Relaxed structures: MgSc2Pd3

A uniaxial stress strained MgSc2Pd3 along [110]. Positive strain is tensile. The atoms and the rest of the lattice relaxed, so that the only stress is the imposed one.

MgSc2Pd3 (P4/mmm), relaxed in PBEsol (our DFT code):
{"group": "P4/mmm", "cell": {"a": 3.253, "c": 9.556}, "sites": [["Mg", "1a", 0, 0, 0], ["Pd", "1d", 0.5, 0.5, 0.5], ["Pd", "2h", 0.5, 0.5, 0.1644], ["Sc", "2g", 0, 0, 0.3285]]}

MgSc2Pd3 (P4/mmm), relaxed in mBEEF (VASP):
{"group": "P4/mmm", "cell": {"a": 3.269, "c": 9.646}, "sites": [["Mg", "1a", 0, 0, 0], ["Pd", "1d", 0.5, 0.5, 0.5], ["Pd", "2h", 0.5, 0.5, 0.1608], ["Sc", "2g", 0, 0, 0.328]]}

MgSc2Pd3 (P4/mmm), +1.2% uniaxial strain along [110], relaxed in r2SCAN (our DFT code):
{"group": "Cmmm", "cell": {"a": 4.621, "b": 4.687, "c": 9.58}, "sites": [["Mg", "2a", 0, 0, 0], ["Pd", "2c", 0, 0.5, 0.5], ["Pd", "4l", 0, 0.5, 0.1632], ["Sc", "4k", 0, 0, 0.3282]]}

MgSc2Pd3 (P4/mmm), +1.2% uniaxial strain along [110], relaxed in PBEsol (our DFT code):
{"group": "Cmmm", "cell": {"a": 4.596, "b": 4.656, "c": 9.491}, "sites": [["Mg", "2a", 0, 0, 0], ["Pd", "2c", 0, 0.5, 0.5], ["Pd", "4l", 0, 0.5, 0.1643], ["Sc", "4k", 0, 0, 0.3284]]}

MgSc2Pd3 (P4/mmm), +1.2% uniaxial strain along [110], relaxed in mBEEF (VASP):
{"group": "Cmmm", "cell": {"a": 4.614, "b": 4.678, "c": 9.592}, "sites": [["Mg", "2a", 0, 0, 0], ["Pd", "2c", 0, 0.5, 0.5], ["Pd", "4l", 0, 0.5, 0.1606], ["Sc", "4k", 0, 0, 0.3275]]}

MgSc2Pd3 (P4/mmm), +1.2% uniaxial strain along [110], relaxed in HSE06 (our DFT code):
{"group": "Cmmm", "cell": {"a": 4.664, "b": 4.73, "c": 9.503}, "sites": [["Mg", "2a", 0, 0, 0], ["Pd", "2c", 0, 0.5, 0.5], ["Pd", "4l", 0, 0.5, 0.163], ["Sc", "4k", 0, 0, 0.329]]}

MgSc2Pd3 (P4/mmm), +2.4% uniaxial strain along [110], relaxed in r2SCAN (our DFT code):
{"group": "Cmmm", "cell": {"a": 4.614, "b": 4.743, "c": 9.522}, "sites": [["Mg", "2a", 0, 0, 0], ["Pd", "2c", 0, 0.5, 0.5], ["Pd", "4l", 0, 0.5, 0.1632], ["Sc", "4k", 0, 0, 0.3282]]}

MgSc2Pd3 (P4/mmm), +2.4% uniaxial strain along [110], relaxed in PBEsol (our DFT code):
{"group": "Cmmm", "cell": {"a": 4.592, "b": 4.711, "c": 9.425}, "sites": [["Mg", "2a", 0, 0, 0], ["Pd", "2c", 0, 0.5, 0.5], ["Pd", "4l", 0, 0.5, 0.1642], ["Sc", "4k", 0, 0, 0.3284]]}

MgSc2Pd3 (P4/mmm), +2.4% uniaxial strain along [110], relaxed in mBEEF (VASP):
{"group": "Cmmm", "cell": {"a": 4.613, "b": 4.733, "c": 9.521}, "sites": [["Mg", "2a", 0, 0, 0], ["Pd", "2c", 0, 0.5, 0.5], ["Pd", "4l", 0, 0.5, 0.1603], ["Sc", "4k", 0, 0, 0.327]]}

MgSc2Pd3 (P4/mmm), +2.4% uniaxial strain along [110], relaxed in HSE06 (our DFT code):
{"group": "Cmmm", "cell": {"a": 4.666, "b": 4.786, "c": 9.411}, "sites": [["Mg", "2a", 0, 0, 0], ["Pd", "2c", 0, 0.5, 0.5], ["Pd", "4l", 0, 0.5, 0.1631], ["Sc", "4k", 0, 0, 0.3288]]}

MgSc2Pd3 (P4/mmm), +3.6% uniaxial strain along [110], relaxed in r2SCAN (our DFT code):
{"group": "Cmmm", "cell": {"a": 4.608, "b": 4.798, "c": 9.469}, "sites": [["Mg", "2a", 0, 0, 0], ["Pd", "2c", 0, 0.5, 0.5], ["Pd", "4l", 0, 0.5, 0.1631], ["Sc", "4k", 0, 0, 0.3282]]}

MgSc2Pd3 (P4/mmm), +3.6% uniaxial strain along [110], relaxed in PBEsol (our DFT code):
{"group": "Cmmm", "cell": {"a": 4.585, "b": 4.767, "c": 9.377}, "sites": [["Mg", "2a", 0, 0, 0], ["Pd", "2c", 0, 0.5, 0.5], ["Pd", "4l", 0, 0.5, 0.1642], ["Sc", "4k", 0, 0, 0.3284]]}

MgSc2Pd3 (P4/mmm), +3.6% uniaxial strain along [110], relaxed in mBEEF (VASP):
{"group": "Cmmm", "cell": {"a": 4.613, "b": 4.788, "c": 9.459}, "sites": [["Mg", "2a", 0, 0, 0], ["Pd", "2c", 0, 0.5, 0.5], ["Pd", "4l", 0, 0.5, 0.1603], ["Sc", "4k", 0, 0, 0.3267]]}

MgSc2Pd3 (P4/mmm), +3.6% uniaxial strain along [110], relaxed in HSE06 (our DFT code):
{"group": "Cmmm", "cell": {"a": 4.656, "b": 4.842, "c": 9.373}, "sites": [["Mg", "2a", 0, 0, 0], ["Pd", "2c", 0, 0.5, 0.5], ["Pd", "4l", 0, 0.5, 0.1632], ["Sc", "4k", 0, 0, 0.3288]]}

MgSc2Pd3 (P4/mmm), +3.6% uniaxial strain along [110], other dimensions held, relaxed in r2SCAN (our DFT code):
{"group": "Cmmm", "cell": {"a": 4.632, "b": 4.798, "c": 9.631}, "sites": [["Mg", "2a", 0, 0, 0], ["Pd", "2c", 0, 0.5, 0.5], ["Pd", "4l", 0, 0.5, 0.1647], ["Sc", "4k", 0, 0, 0.3285]]}

MgSc2Pd3 (P4/mmm), +3.6% uniaxial strain along [110], other dimensions held, relaxed in PBEsol (our DFT code):
{"group": "Cmmm", "cell": {"a": 4.601, "b": 4.767, "c": 9.556}, "sites": [["Mg", "2a", 0, 0, 0], ["Pd", "2c", 0, 0.5, 0.5], ["Pd", "4l", 0, 0.5, 0.166], ["Sc", "4k", 0, 0, 0.3288]]}

MgSc2Pd3 (P4/mmm), +3.6% uniaxial strain along [110], other dimensions held, relaxed in mBEEF (VASP):
{"group": "Cmmm", "cell": {"a": 4.622, "b": 4.788, "c": 9.647}, "sites": [["Mg", "2a", 0, 0, 0], ["Pd", "2c", 0, 0.5, 0.5], ["Pd", "4l", 0, 0.5, 0.1614], ["Sc", "4k", 0, 0, 0.3272]]}

MgSc2Pd3 (P4/mmm), +3.6% uniaxial strain along [110], other dimensions held, relaxed in HSE06 (our DFT code):
{"group": "Cmmm", "cell": {"a": 4.674, "b": 4.842, "c": 9.55}, "sites": [["Mg", "2a", 0, 0, 0], ["Pd", "2c", 0, 0.5, 0.5], ["Pd", "4l", 0, 0.5, 0.1646], ["Sc", "4k", 0, 0, 0.3294]]}
